Relaxed structures: WMoO6

Biaxial strain was applied to WMoO6 in the (001) plane. Positive strain is tensile. The atoms and the rest of the lattice relaxed, so that the only stress is the imposed one.

WMoO6 (P4mm), -0.5% biaxial strain in the (001) plane, relaxed in PBE (VASP):
{"group": "P4mm", "cell": {"a": 5.304, "c": 4.093}, "sites": [["Mo", "1a", 0, 0, 0.0812], ["O", "1a", 0, 0, 0.4995], ["O", "1b", 0.5, 0.5, 0.4947], ["O", "4d", 0.2492, 0.2492, 0.0001], ["W", "1b", 0.5, 0.5, 0.9241]]}

WMoO6 (P4mm), -1.5% biaxial strain in the (001) plane, relaxed in PBE (VASP) (doubtful):
{"group": "P4mm", "cell": {"a": 5.251, "c": 4.168}, "sites": [["Mo", "1a", 0, 0, 0.0894], ["O", "1a", 0, 0, 0.4992], ["O", "1b", 0.5, 0.5, 0.4953], ["O", "4d", 0.2491, 0.2491, 0.0002], ["W", "1b", 0.5, 0.5, 0.9152]]}

WMoO6 (P4mm), -1.5% biaxial strain in the (001) plane, other dimensions held, relaxed in PBE (VASP):
{"group": "P4mm", "cell": {"a": 5.251, "c": 4.066}, "sites": [["Mo", "1a", 0, 0, 0.0864], ["O", "1a", 0, 0, 0.5074], ["O", "1b", 0.5, 0.5, 0.4872], ["O", "4d", 0.249, 0.249, 0.9999], ["W", "1b", 0.5, 0.5, 0.9193]]}
